Monoclinic Y3Cu4Al2 from first principles

This crystal was derived from Y3Zn4Al2 (C2/m) by replacing Zn by In, then replacing In by Cu.

Structure relaxed by r2SCAN in our DFT code. Relaxed separately: the hybrid HSE06 (our DFT code), PBEsol (GPAW) and the machine-learned potential PET-OMat-S.

Computing times, on virtual CPUs of a shared AMD EPYC server
Method | k-points | One run
r2SCAN (our DFT code) | 7×7×4 | 78 s on 1 CPU
r2SCAN (VASP) | 7×7×4 | not given
PBEsol (GPAW) | 7×7×4 | not given
r2SCAN+SOC (our DFT code) | 7×7×4 | 79 s on 2 CPUs
HSE06 (our DFT code) | 7×7×4 | 57 s on 6 CPUs
PET-OMat-S | n/a | under 1 s on 1 CPU
One run is the wall time to compute the 9-atom cell from scratch, at fixed geometry with those k-points, plus any analysis of its bands, orbitals and charges, which differs between methods.

HSE06 tends to make a metal's bands too wide and its moments too large, so a GGA is often nearer to measurement. The density of states is a broadened average over interpolated bands, and can be 20% or more from the value at the Fermi level itself.

The crystal is monoclinic, C2/m (No. 12), with a = 10.660 Å, b = 4.273 Å, c = 8.190 Å, β = 113.3°. Its sites are Al 4i (0.3341, 0, 0.663); Cu 4i (0.0848, 0, 0.419), 4i (0.7277, 0, 0.069); Y 2a (0, 0, 0), 4i (0.3643, 0, 0.303).

Property | Method and value
Formation energy (eV/atom) | r2SCAN gives −0.381, HSE06 gives −0.378, PBEsol gives −0.359, PET-OMat-S gives −0.363
Volume per atom (Å³) | r2SCAN gives 19.03, HSE06 gives 19.46, PBEsol gives 18.58, PET-OMat-S gives 19.19
Bulk modulus (GPa) | PET-OMat-S gives 78
Density of states at E_F (states/eV per atom) | r2SCAN gives 0.62, HSE06 gives 0.53, PBEsol gives 0.69
Highest phonon at Γ (cm⁻¹) | HSE06 gives 301, PET-OMat-S gives 304

It has no band gap in r2SCAN. It has none in HSE06 either.

At 0 K, LDA in our DFT code finds no imaginary vibration at the zone centre.